Relaxed structures: HfTi5N6

Films of HfTi5N6 with (100) faces were cut to different thicknesses. Each has the bulk's composition, and bare surfaces. Indices refer to the conventional cell of the ordered crystal (C2/m). On the cubic axes of the simpler crystal in which Ti and Hf aren't told apart, (100) is of the type {110}. The in-plane lattice was held at the bulk's, and all atoms relaxed.

HfTi5N6 (C2/m), relaxed in LDA (Quantum ESPRESSO):
{"group": "C2/m", "cell": {"a": 9.914, "b": 2.997, "c": 8.463, "beta": 115.24}, "sites": [["Hf", "2a", 0, 0, 0], ["N", "4i", 0.0021, 0, 0.2562], ["N", "4i", 0.1655, 0.5, 0.5822], ["N", "4i", 0.1735, 0.5, 0.0874], ["Ti", "2c", 0, 0, 0.5], ["Ti", "4i", 0.1655, 0.5, 0.8259], ["Ti", "4i", 0.1697, 0.5, 0.3406]]}

The (100) surface of HfTi5N6 (C2/m), 4.5 Å film, relaxed in LDA (Quantum ESPRESSO):
12
Lattice="8.4633 0 0 0 2.997 0 0 0 16.1092" pbc="T T F"
N 2.287 0 6.539
N 6.363 0 6.592
Ti 4.26 0 6.749
Ti 8.303 0 6.689
N 8.405 1.498 8.011
Hf 2.115 1.498 8.055
N 4.287 1.498 8.098
Ti 6.346 1.498 8.055
Ti 4.39 0 9.42
Ti 8.432 0 9.36
N 6.33 0 9.517
N 1.943 0 9.57

The (100) surface of HfTi5N6 (C2/m), 9.0 Å film, relaxed in LDA (Quantum ESPRESSO):
24
Lattice="8.4633 0 0 0 2.997 0 0 0 20.5973" pbc="T T F"
N 2.079 0 6.528
N 6.349 0 6.63
Ti 4.329 0 6.738
Ti 8.382 0 6.75
Hf 2.119 1.498 7.953
N 4.278 1.498 8.034
Ti 6.344 1.498 8.03
N 8.417 1.498 8.05
Ti 4.278 0 9.525
Ti 8.419 0 9.538
N 2.109 0 9.606
N 6.35 0 9.572
N 4.235 1.498 10.991
N 8.457 1.498 11.025
Ti 2.066 1.498 11.072
Ti 6.388 1.498 11.059
N 6.391 0 12.547
Ti 0 0 12.567
N 2.066 0 12.563
Hf 4.225 0 12.645
Ti 6.425 1.498 13.848
Ti 2.015 1.498 13.86
N 8.458 1.498 13.967
N 4.265 1.498 14.069

The (100) surface of HfTi5N6 (C2/m), 13.5 Å film, relaxed in LDA (Quantum ESPRESSO):
36
Lattice="8.4633 0 0 0 2.997 0 0 0 25.0853" pbc="T T F"
N 2.066 0 6.535
N 6.35 0 6.637
Ti 4.333 0 6.742
Ti 8.38 0 6.765
Hf 2.118 1.498 7.955
N 4.278 1.498 8.025
Ti 6.344 1.498 8.038
N 8.414 1.498 8.057
Ti 4.275 0 9.527
N 2.108 0 9.616
N 6.35 0 9.58
Ti 8.423 0 9.563
N 4.234 1.498 10.991
Ti 2.052 1.498 11.083
Ti 6.401 1.498 11.07
N 8.457 1.498 11.056
Hf 4.229 0 12.543
N 6.384 0 12.535
Ti 8.461 0 12.543
N 2.074 0 12.55
N 0.002 1.498 14.03
Ti 2.058 1.498 14.016
Ti 6.407 1.498 14.002
N 4.225 1.498 14.094
Ti 0.036 0 15.523
N 2.109 0 15.505
N 6.351 0 15.47
Ti 4.183 0 15.559
N 0.044 1.498 17.028
Ti 2.115 1.498 17.047
N 4.181 1.498 17.061
Hf 6.341 1.498 17.131
Ti 0.078 0 18.32
Ti 4.126 0 18.343
N 2.109 0 18.448
N 6.393 0 18.55
